AlB5N3P3 (Cm)

The starting structure is that of BN (P-6m2), with 1/2 of the N replaced by P and 1/6 of the B replaced by Al in one ordered arrangement.

How was it computed?
PBE+D3(BJ): plane-wave DFT (VASP), gave the structure
PET-OMAD-S+D3(BJ): machine-learned potential, relaxed for itself
r2SCAN: meta-GGA DFT (Quantum ESPRESSO), at the PBE+D3(BJ) geometry

Computing times, on virtual CPUs of a shared server
Method | k-points | One run
PBE+D3(BJ) (VASP) | 8×8×8 | not given
r2SCAN (Quantum ESPRESSO) | 8×8×8 | 8.5 min on 16 CPUs
PET-OMAD-S+D3(BJ) | n/a | under 1 s on 1 CPU
One run is the wall time to compute the 12-atom cell from scratch, at fixed geometry with those k-points, plus any analysis of its bands, orbitals and charges, which differs between methods.

The formation energy's elemental references include orthorhombic P.

Where are the atoms?
The crystal is monoclinic (Cm). Its primitive cell in extended XYZ format, in Å:
12
Lattice="0.6527 -2.8542 0 -6.5676 -0.0001 0.0002 -1.21 -1.7784 -7.5842" pbc="T T T"
B -7.508 -1.717 -6.986
B -3.238 -0.741 -0.747
B -6.671 -1.526 -2.191
B -6.488 -2.985 -4.976
B -3.932 -3.903 -6.207
N -2.813 -2.145 -0.024
N -3.516 -0.804 -2.111
N -7.024 -3.108 -6.398
Al -3.075 -2.205 -3.135
P 0.395 -2.913 -1.197
P -0.804 -1.686 -3.928
P -4.457 -2.521 -5.075

What is known of its stability?
At 0 K, PET-OMAD-S+D3(BJ) finds no imaginary vibration in a supercell of 24 atoms.

What does the calculation predict?
Band gap (eV): PBE+D3(BJ) gives 0.42, r2SCAN gives 0.66
Formation energy (eV/atom): PBE+D3(BJ) gives −0.362, PET-OMAD-S+D3(BJ) gives −0.384
Volume per atom (Å³): PBE+D3(BJ) gives 11.85, PET-OMAD-S+D3(BJ) gives 11.67
Bulk modulus (GPa): PET-OMAD-S+D3(BJ) gives 113

In PBE+D3(BJ) the gap is indirect; the valence edge is mainly P p and B p; the conduction edge is mainly B p.